Relaxed structures: Mg6La2Si3

In Mg6La2Si3, one La atom in 12 was replaced by Zr, Ce or Hf. All runs used one cell of 66 atoms, in which the atoms and the lattice relaxed.

Mg6La2Si3 (P31m), relaxed in r2SCAN (our DFT code):
{"group": "P31m", "cell": {"a": 8.215, "c": 4.351}, "sites": [["La", "2b", "1/3", "2/3", 0.9998], ["Mg", "3c", 0, 0.2055, 0.0001], ["Mg", "3c", 0, 0.7072, 0.5], ["Si", "3c", 0, 0.3863, 0.5001]]}

Mg6La2Si3 (P31m), relaxed in PBEsol (our DFT code):
{"group": "P31m", "cell": {"a": 8.15, "c": 4.306}, "sites": [["La", "2b", "1/3", "2/3", 0.9998], ["Mg", "3c", 0, 0.2061, 0.0001], ["Mg", "3c", 0, 0.7093, 0.5], ["Si", "3c", 0, 0.3891, 0.5001]]}

Mg6La2Si3 (started in P31m), relaxed in GAM (VASP):
{"group": "P-62m", "cell": {"a": 8.046, "c": 4.309}, "sites": [["La", "2d", "1/3", "2/3", 0.5], ["Mg", "3f", 0, 0.7285, 0], ["Mg", "3g", 0, 0.2076, 0.5], ["Si", "3f", 0, 0.4002, 0]]}

Mg6La2Si3 (P31m), relaxed in HSE06 (our DFT code):
{"group": "P31m", "cell": {"a": 8.204, "c": 4.334}, "sites": [["La", "2b", "1/3", "2/3", 0.0003], ["Mg", "3c", 0, 0.2928, 0.5], ["Mg", "3c", 0, 0.7945, 0.9999], ["Si", "3c", 0, 0.613, 0.4999]]}

Zr substituting for La in Mg6La2Si3 (P31m), 1 in 12, relaxed in r2SCAN (our DFT code):
{"group": "R3", "cell": {"a": 14.181, "c": 25.953}, "sites": [["La", "3a", 0, 0, 0.1662], ["La", "3a", 0, 0, 0.3334], ["La", "3a", 0, 0, 0.5018], ["La", "3a", 0, 0, 0.832], ["La", "3a", 0, 0, 0], ["La", "9b", 0.0012, 0.334, 0.3334], ["La", "9b", 0.0013, 0.3344, 0.1667], ["Mg", "9b", 0.0647, 0.8051, 0.6667], ["Mg", "9b", 0.0662, 0.804, 0.3334], ["Mg", "9b", 0.0674, 0.8042, 0.8327], ["Mg", "9b", 0.0676, 0.8039, 0.501], ["Mg", "9b", 0.0677, 0.5982, 0.6665], ["Mg", "9b", 0.0679, 0.8028, 0.1663], ["Mg", "9b", 0.193, 0.7642, 0.5844], ["Mg", "9b", 0.1931, 0.7646, 0.749], ["Mg", "9b", 0.1948, 0.7639, 0.2514], ["Mg", "9b", 0.1951, 0.7643, 0.0833], ["Mg", "9b", 0.1952, 0.7642, 0.4154], ["Mg", "9b", 0.1952, 0.765, 0.9164], ["Si", "9b", 0.0729, 0.1966, 0.5852], ["Si", "9b", 0.0734, 0.1972, 0.7484], ["Si", "9b", 0.0746, 0.2046, 0.9165], ["Si", "9b", 0.0746, 0.2044, 0.083], ["Si", "9b", 0.0758, 0.2052, 0.4171], ["Si", "9b", 0.0761, 0.2047, 0.2498], ["Zr", "3a", 0, 0, 0.6656]]}

Zr substituting for La in Mg6La2Si3 (P31m), 1 in 12, relaxed in PBEsol (our DFT code):
{"group": "R3", "cell": {"a": 14.072, "c": 25.682}, "sites": [["La", "3a", 0, 0, 0.0001], ["La", "3a", 0, 0, 0.1683], ["La", "3a", 0, 0, 0.4988], ["La", "3a", 0, 0, 0.6667], ["La", "3a", 0, 0, 0.8328], ["La", "9b", 0.0012, 0.3345, 0.8334], ["La", "9b", 0.0013, 0.3342, 0], ["Mg", "9b", 0.0646, 0.8049, 0.3334], ["Mg", "9b", 0.0664, 0.8045, 0.0001], ["Mg", "9b", 0.0677, 0.8048, 0.4993], ["Mg", "9b", 0.0678, 0.8044, 0.1678], ["Mg", "9b", 0.0678, 0.5978, 0.3332], ["Mg", "9b", 0.0678, 0.8031, 0.8329], ["Mg", "9b", 0.1917, 0.7637, 0.2511], ["Mg", "9b", 0.1917, 0.7642, 0.4156], ["Mg", "9b", 0.1933, 0.7639, 0.9178], ["Mg", "9b", 0.1934, 0.7642, 0.0825], ["Mg", "9b", 0.1937, 0.7636, 0.7501], ["Mg", "9b", 0.1937, 0.7644, 0.583], ["Si", "9b", 0.0711, 0.1953, 0.2521], ["Si", "9b", 0.0713, 0.1951, 0.4148], ["Si", "9b", 0.0726, 0.2034, 0.7497], ["Si", "9b", 0.0727, 0.2035, 0.5832], ["Si", "9b", 0.0739, 0.2039, 0.0838], ["Si", "9b", 0.0741, 0.2035, 0.9164], ["Zr", "3a", 0, 0, 0.333]]}

Zr substituting for La in Mg6La2Si3 (P31m), 1 in 12, relaxed in GAM (VASP):
{"group": "R3", "cell": {"a": 13.876, "c": 25.708}, "sites": [["La", "3a", 0, 0, 0.0002], ["La", "3a", 0, 0, 0.1663], ["La", "3a", 0, 0, 0.3332], ["La", "3a", 0, 0, 0.5008], ["La", "3a", 0, 0, 0.8329], ["La", "9b", 0.0008, 0.3324, 0.5001], ["La", "9b", 0.0024, 0.3351, 0.3334], ["Mg", "9b", 0.0636, 0.8068, 0.6668], ["Mg", "9b", 0.0669, 0.8056, 0.3333], ["Mg", "9b", 0.0677, 0.8055, 0.5011], ["Mg", "9b", 0.0678, 0.8061, 0.8327], ["Mg", "9b", 0.0682, 0.5972, 0.6666], ["Mg", "9b", 0.0682, 0.8044, 0.1662], ["Mg", "9b", 0.1784, 0.7579, 0.5848], ["Mg", "9b", 0.1788, 0.7584, 0.7487], ["Mg", "9b", 0.1802, 0.7581, 0.4163], ["Mg", "9b", 0.181, 0.7582, 0.2507], ["Mg", "9b", 0.181, 0.7583, 0.9161], ["Mg", "9b", 0.1815, 0.7579, 0.0834], ["Si", "9b", 0.063, 0.1901, 0.7479], ["Si", "9b", 0.0633, 0.1904, 0.5856], ["Si", "9b", 0.0654, 0.1992, 0.9167], ["Si", "9b", 0.0655, 0.1997, 0.0831], ["Si", "9b", 0.0665, 0.1996, 0.2497], ["Si", "9b", 0.0667, 0.1994, 0.4169], ["Zr", "3a", 0, 0, 0.6662]]}

Zr substituting for La in Mg6La2Si3 (P31m), 1 in 12, relaxed in HSE06 (our DFT code):
{"group": "R3", "cell": {"a": 14.164, "c": 25.837}, "sites": [["La", "3a", 0, 0, 0.1662], ["La", "3a", 0, 0, 0.3335], ["La", "3a", 0, 0, 0.5018], ["La", "3a", 0, 0, 0.8319], ["La", "3a", 0, 0, 0], ["La", "9b", 0.0012, 0.3341, 0.3334], ["La", "9b", 0.0013, 0.3344, 0.1667], ["Mg", "9b", 0.0646, 0.8045, 0.6667], ["Mg", "9b", 0.0662, 0.804, 0.3335], ["Mg", "9b", 0.0674, 0.8042, 0.8327], ["Mg", "9b", 0.0675, 0.5979, 0.6665], ["Mg", "9b", 0.0676, 0.804, 0.5012], ["Mg", "9b", 0.0677, 0.8027, 0.1662], ["Mg", "9b", 0.193, 0.7642, 0.5844], ["Mg", "9b", 0.193, 0.7646, 0.749], ["Mg", "9b", 0.1946, 0.7642, 0.2513], ["Mg", "9b", 0.195, 0.7645, 0.4155], ["Mg", "9b", 0.1951, 0.7643, 0.0834], ["Mg", "9b", 0.1952, 0.7651, 0.9164], ["Si", "9b", 0.0721, 0.1955, 0.5855], ["Si", "9b", 0.0728, 0.1961, 0.7481], ["Si", "9b", 0.0739, 0.2041, 0.083], ["Si", "9b", 0.074, 0.2043, 0.9165], ["Si", "9b", 0.0753, 0.2049, 0.4171], ["Si", "9b", 0.0756, 0.2043, 0.2498], ["Zr", "3a", 0, 0, 0.6655]]}

Hf substituting for La in Mg6La2Si3 (P31m), 1 in 12, relaxed in r2SCAN (our DFT code) (doubtful: the cells may differ in a second way, such as a distortion that only some of them made, so their differences needn't come from the stated change):
{"group": "R3", "cell": {"a": 14.182, "c": 25.991}, "sites": [["Hf", "3a", 0, 0, 0.65], ["La", "3a", 0, 0, 0.0003], ["La", "3a", 0, 0, 0.1669], ["La", "3a", 0, 0, 0.3338], ["La", "3a", 0, 0, 0.5], ["La", "3a", 0, 0, 0.8323], ["La", "9b", 0.0005, 0.3334, 0.1667], ["La", "9b", 0.0008, 0.3336, 0.3339], ["Mg", "9b", 0.0643, 0.8066, 0.6669], ["Mg", "9b", 0.067, 0.8032, 0.8337], ["Mg", "9b", 0.067, 0.8039, 0.3337], ["Mg", "9b", 0.0677, 0.8021, 0.9998], ["Mg", "9b", 0.068, 0.8031, 0.1666], ["Mg", "9b", 0.0683, 0.8045, 0.5011], ["Mg", "9b", 0.1924, 0.7639, 0.5848], ["Mg", "9b", 0.193, 0.7649, 0.2506], ["Mg", "9b", 0.1936, 0.7648, 0.7495], ["Mg", "9b", 0.1948, 0.7641, 0.0834], ["Mg", "9b", 0.1949, 0.7645, 0.917], ["Mg", "9b", 0.1968, 0.7633, 0.4153], ["Si", "9b", 0.0706, 0.1908, 0.5855], ["Si", "9b", 0.074, 0.2047, 0.9169], ["Si", "9b", 0.0754, 0.2043, 0.0831], ["Si", "9b", 0.0756, 0.2042, 0.2501], ["Si", "9b", 0.0756, 0.2032, 0.75], ["Si", "9b", 0.0758, 0.2058, 0.4171]]}

Hf substituting for La in Mg6La2Si3 (P31m), 1 in 12, relaxed in PBEsol (our DFT code):
{"group": "R3", "cell": {"a": 14.073, "c": 25.651}, "sites": [["Hf", "3a", 0, 0, 0.6653], ["La", "3a", 0, 0, 0.1662], ["La", "3a", 0, 0, 0.3334], ["La", "3a", 0, 0, 0.5015], ["La", "3a", 0, 0, 0.8322], ["La", "3a", 0, 0, 0], ["La", "9b", 0.0013, 0.3344, 0.1668], ["La", "9b", 0.0014, 0.3342, 0.3334], ["Mg", "9b", 0.064, 0.8043, 0.6668], ["Mg", "9b", 0.0663, 0.8047, 0.3334], ["Mg", "9b", 0.0674, 0.8049, 0.8324], ["Mg", "9b", 0.0677, 0.8029, 0.1662], ["Mg", "9b", 0.0677, 0.5975, 0.6665], ["Mg", "9b", 0.0678, 0.8047, 0.5015], ["Mg", "9b", 0.1915, 0.7637, 0.5845], ["Mg", "9b", 0.1916, 0.7643, 0.7488], ["Mg", "9b", 0.1931, 0.7643, 0.2512], ["Mg", "9b", 0.1934, 0.7646, 0.4158], ["Mg", "9b", 0.1936, 0.7644, 0.9162], ["Mg", "9b", 0.1937, 0.7635, 0.0835], ["Si", "9b", 0.0704, 0.1932, 0.586], ["Si", "9b", 0.071, 0.1938, 0.7477], ["Si", "9b", 0.0725, 0.2035, 0.083], ["Si", "9b", 0.0725, 0.2036, 0.9164], ["Si", "9b", 0.0737, 0.2037, 0.4173], ["Si", "9b", 0.0739, 0.2032, 0.2497]]}

Hf substituting for La in Mg6La2Si3 (P31m), 1 in 12, relaxed in HSE06 (our DFT code) (doubtful: the cells may differ in a second way, such as a distortion that only some of them made, so their differences needn't come from the stated change):
{"group": "R3", "cell": {"a": 14.168, "c": 25.844}, "sites": [["Hf", "3a", 0, 0, 0.3216], ["La", "3a", 0, 0, 0.0004], ["La", "3a", 0, 0, 0.1673], ["La", "3a", 0, 0, 0.4987], ["La", "3a", 0, 0, 0.6668], ["La", "3a", 0, 0, 0.8333], ["La", "9b", 0.0008, 0.3337, 0.8334], ["La", "9b", 0.001, 0.3339, 0.0004], ["Mg", "9b", 0.0642, 0.8049, 0.3335], ["Mg", "9b", 0.0666, 0.8041, 0.0004], ["Mg", "9b", 0.0669, 0.8035, 0.4999], ["Mg", "9b", 0.0675, 0.5982, 0.3331], ["Mg", "9b", 0.0678, 0.8028, 0.8331], ["Mg", "9b", 0.068, 0.8046, 0.1681], ["Mg", "9b", 0.1926, 0.7639, 0.2513], ["Mg", "9b", 0.1933, 0.7648, 0.416], ["Mg", "9b", 0.1934, 0.7652, 0.9175], ["Mg", "9b", 0.1949, 0.7641, 0.7501], ["Mg", "9b", 0.195, 0.7648, 0.5834], ["Mg", "9b", 0.1961, 0.764, 0.082], ["Si", "9b", 0.0704, 0.1907, 0.2527], ["Si", "9b", 0.0734, 0.2044, 0.5833], ["Si", "9b", 0.0743, 0.2, 0.4156], ["Si", "9b", 0.0744, 0.204, 0.7497], ["Si", "9b", 0.0752, 0.2038, 0.9166], ["Si", "9b", 0.0752, 0.2052, 0.0839]]}
